Relaxed structures: CoRh3As4S4

In CoRh3As4S4, every As atom was replaced by P, Sb or Bi. Each began in the structure of CoRh3As4S4, and the atoms and the lattice relaxed within its symmetry.

CoRh3P4S4 (R3), relaxed in PBEsol (VASP):
{"group": "R3", "cell": {"a": 7.852, "c": 9.613}, "sites": [["Co", "3a", 0, 0, 0.2468], ["P", "3a", 0, 0, 0.6393], ["P", "9b", 0.0176, 0.7646, 0.1238], ["Rh", "9b", 0.0027, 0.5052, 0.2515], ["S", "3a", 0, 0, 0.8614], ["S", "9b", 0.0998, 0.4153, 0.0422]]}

CoRh3P4S4 (R3), relaxed in r2SCAN (VASP):
{"group": "R3", "cell": {"a": 7.923, "c": 9.706}, "sites": [["Co", "3a", 0, 0, 0.245], ["P", "3a", 0, 0, 0.641], ["P", "9b", 0.0201, 0.7647, 0.1226], ["Rh", "9b", 0.004, 0.5077, 0.2521], ["S", "3a", 0, 0, 0.8602], ["S", "9b", 0.1003, 0.4137, 0.0432]]}

CoRh3Sb4S4 (R3), relaxed in PBEsol (VASP):
{"group": "R3", "cell": {"a": 8.407, "c": 10.304}, "sites": [["Co", "3a", 0, 0, 0.2675], ["Rh", "9b", 0.1558, 0.3435, 0.5781], ["S", "3a", 0, 0, 0.8687], ["S", "9b", 0.0963, 0.4214, 0.0398], ["Sb", "3a", 0, 0, 0.6275], ["Sb", "9b", 0.0013, 0.7556, 0.1276]]}

CoRh3Sb4S4 (R3), relaxed in r2SCAN (VASP):
{"group": "R3", "cell": {"a": 8.497, "c": 10.421}, "sites": [["Co", "3a", 0, 0, 0.2641], ["Rh", "9b", 0.1583, 0.3411, 0.5793], ["S", "3a", 0, 0, 0.8677], ["S", "9b", 0.0968, 0.4201, 0.0404], ["Sb", "3a", 0, 0, 0.6297], ["Sb", "9b", 0.0043, 0.7564, 0.1265]]}

CoRh3Bi4S4 (R3), relaxed in PBEsol (VASP):
{"group": "R3", "cell": {"a": 8.566, "c": 10.518}, "sites": [["Bi", "3a", 0, 0, 0.6211], ["Bi", "9b", 0.092, 0.6747, 0.7963], ["Co", "3a", 0, 0, 0.2782], ["Rh", "9b", 0.1486, 0.3499, 0.5746], ["S", "3a", 0, 0, 0.8695], ["S", "9b", 0.0963, 0.4227, 0.0395]]}

CoRh3Bi4S4 (R3), relaxed in r2SCAN (VASP):
{"group": "R3", "cell": {"a": 8.661, "c": 10.643}, "sites": [["Bi", "3a", 0, 0, 0.623], ["Bi", "9b", 0.0902, 0.6723, 0.7954], ["Co", "3a", 0, 0, 0.2744], ["Rh", "9b", 0.1515, 0.3474, 0.5759], ["S", "3a", 0, 0, 0.8686], ["S", "9b", 0.097, 0.4216, 0.04]]}

CoRh3Sb4S4 (R3), held on the lattice of CoRh3As4S4, relaxed in HSE06 (VASP):
{"group": "R3", "cell": {"a": 8.081, "c": 9.904}, "sites": [["Co", "3a", 0, 0, 0.2682], ["Rh", "9b", 0.1545, 0.3443, 0.5774], ["S", "3a", 0, 0, 0.8686], ["S", "9b", 0.0969, 0.4216, 0.0397], ["Sb", "3a", 0, 0, 0.6278], ["Sb", "9b", 0.0013, 0.7565, 0.1279]]}

CoRh3Sb4S4 (R3), held on the lattice of CoRh3As4S4, relaxed in PBEsol (VASP):
{"group": "R3", "cell": {"a": 8.058, "c": 9.874}, "sites": [["Co", "3a", 0, 0, 0.2705], ["Rh", "9b", 0.1531, 0.3457, 0.5768], ["S", "3a", 0, 0, 0.8692], ["S", "9b", 0.097, 0.4233, 0.0391], ["Sb", "3a", 0, 0, 0.6258], ["Sb", "9b", 0.0904, 0.6679, 0.7956]]}

CoRh3Sb4S4 (R3), held on the lattice of CoRh3As4S4, relaxed in r2SCAN (VASP):
{"group": "R3", "cell": {"a": 8.129, "c": 9.967}, "sites": [["Co", "3a", 0, 0, 0.268], ["Rh", "9b", 0.155, 0.3439, 0.5777], ["S", "3a", 0, 0, 0.8686], ["S", "9b", 0.0976, 0.4224, 0.0394], ["Sb", "3a", 0, 0, 0.6277], ["Sb", "9b", 0.001, 0.7565, 0.1281]]}
